Computed properties of Yb2ScInO (P4/mmm)

This crystal was modelled from Y2ScInO (P4/mmm) by replacing Y by Yb.

We optimised the atoms and lattice with plane-wave r2SCAN in our DFT code, keeping the symmetry. For comparison we relaxed it with the hybrid HSE06 (our DFT code), PBEsol (our DFT code) and the machine-learned potential MACE-MPA-0.

Computing times, on virtual CPUs of a shared AMD EPYC server
Method | k-points | One run
r2SCAN (our DFT code) | 8×8×8 | 91 s on 1 CPU
PBEsol (our DFT code) | 8×8×8 | 43 s on 1 CPU
r2SCAN+rVV10 (our DFT code) | 8×8×8 | 72 s on 1 CPU
OFR2 (VASP) | 8×8×8 | not given
HSE06 (our DFT code) | 7×7×7 | 84 s on 8 CPUs
MACE-MPA-0 | n/a | under 1 s on 1 CPU
One run is the wall time to compute the 5-atom cell from scratch, at fixed geometry with those k-points, plus any analysis of its bands, orbitals and charges, which differs between methods.

HSE06 tends to make a metal's bands too wide and its moments too large, so a GGA is often nearer to measurement. The density of states is a broadened average over interpolated bands, and can be 20% or more from the value at the Fermi level itself.

data_Yb2ScInO
_symmetry_space_group_name_H-M 'P4/mmm'
_symmetry_Int_Tables_number 123
_cell_length_a 4.726
_cell_length_b 4.726
_cell_length_c 4.522
_cell_angle_alpha 90
_cell_angle_beta 90
_cell_angle_gamma 90
loop_
_atom_site_label
_atom_site_fract_x
_atom_site_fract_y
_atom_site_fract_z
O1 0 0 0.5
Sc1 0 0 0
Yb1 0 0.5 0.5
In1 0.5 0.5 0

Property | r2SCAN | HSE06 | PBEsol | MACE-MPA-0
Formation energy (eV/atom) | −1.622 | −1.397 | −1.507 | −1.545
Volume per atom (Å³) | 20.20 | 21.09 | 19.60 | 21.07
Bulk modulus (GPa) | n/a | n/a | 81 | 58
Density of states at E_F (states/eV per atom) | 3.61 | 0.20 | 3.49 | n/a
Shear modulus (GPa) | n/a | n/a | 56 | 39
Debye temperature from elasticity (K) | n/a | n/a | 308 | 260
Highest phonon at Γ (cm⁻¹) | 355 | 344 | 358 | 267

It has no band gap in r2SCAN, and the states at the Fermi level are mainly Yb f. It has none in HSE06 either.

At 0 K, r2SCAN finds no imaginary vibration at the zone centre.